Relaxed structures: CuPN2

In CuPN2, one Cu atom in 8 was replaced by Be or Sc. All runs used one cell of 32 atoms, in which the atoms and the lattice relaxed.

Be substituting for Cu in CuPN2 (I-42d), 1 in 8, relaxed in r2SCAN:
{"group": "I-4", "cell": {"a": 6.243, "c": 15.429}, "sites": [["Be", "2d", 0, 0.5, 0.75], ["Cu", "2a", 0, 0, 0], ["Cu", "2b", 0, 0, 0.5], ["Cu", "2c", 0, 0.5, 0.25], ["Cu", "8g", 0.2433, 0.2437, 0.375], ["N", "8g", 0.0372, 0.7084, 0.9391], ["N", "8g", 0.0374, 0.2081, 0.1861], ["N", "8g", 0.0416, 0.234, 0.6938], ["N", "8g", 0.0432, 0.7122, 0.4352], ["P", "4e", 0, 0, 0.2495], ["P", "4f", 0, 0.5, 0.0027], ["P", "8g", 0.2418, 0.7496, 0.8744]]}

Be substituting for Cu in CuPN2 (I-42d), 1 in 8, relaxed in PBEsol:
{"group": "I-4", "cell": {"a": 6.189, "c": 15.544}, "sites": [["Be", "2d", 0, 0.5, 0.75], ["Cu", "2a", 0, 0, 0], ["Cu", "2b", 0, 0, 0.5], ["Cu", "2c", 0, 0.5, 0.25], ["Cu", "8g", 0.2437, 0.7557, 0.6252], ["N", "8g", 0.034, 0.7112, 0.9388], ["N", "8g", 0.0346, 0.2114, 0.1862], ["N", "8g", 0.0391, 0.2355, 0.6938], ["N", "8g", 0.0401, 0.7152, 0.4353], ["P", "4e", 0, 0, 0.2496], ["P", "4f", 0, 0.5, 0.0026], ["P", "8g", 0.2424, 0.7495, 0.8744]]}

Sc substituting for Cu in CuPN2 (I-42d), 1 in 8, spin-polarized, relaxed in r2SCAN:
{"group": "I-4", "cell": {"a": 6.391, "c": 15.319}, "sites": [["Cu", "2a", 0, 0, 0], ["Cu", "2b", 0, 0, 0.5], ["Cu", "2c", 0, 0.5, 0.25], ["Cu", "8g", 0.2465, 0.2504, 0.3749], ["N", "8g", 0.0411, 0.208, 0.1873], ["N", "8g", 0.0421, 0.7064, 0.9374], ["N", "8g", 0.0436, 0.7068, 0.4381], ["N", "8g", 0.0441, 0.2006, 0.6855], ["P", "4e", 0, 0, 0.2491], ["P", "4f", 0, 0.5, 0.0002], ["P", "8g", 0.2483, 0.2492, 0.1247], ["Sc", "2d", 0, 0.5, 0.75]]}

Sc substituting for Cu in CuPN2 (I-42d), 1 in 8, spin-polarized, relaxed in PBEsol (doubtful):
{"group": "I-4", "cell": {"a": 6.322, "c": 15.478}, "sites": [["Cu", "2a", 0, 0, 0], ["Cu", "2b", 0, 0, 0.5], ["Cu", "2c", 0, 0.5, 0.25], ["Cu", "8g", 0.2469, 0.2474, 0.374], ["N", "8g", 0.0377, 0.2114, 0.1872], ["N", "8g", 0.038, 0.7102, 0.9374], ["N", "8g", 0.0397, 0.7103, 0.438], ["N", "8g", 0.0412, 0.204, 0.6855], ["P", "4e", 0, 0, 0.2489], ["P", "4f", 0, 0.5, 0.0002], ["P", "8g", 0.2477, 0.2488, 0.1245], ["Sc", "2d", 0, 0.5, 0.75]]}
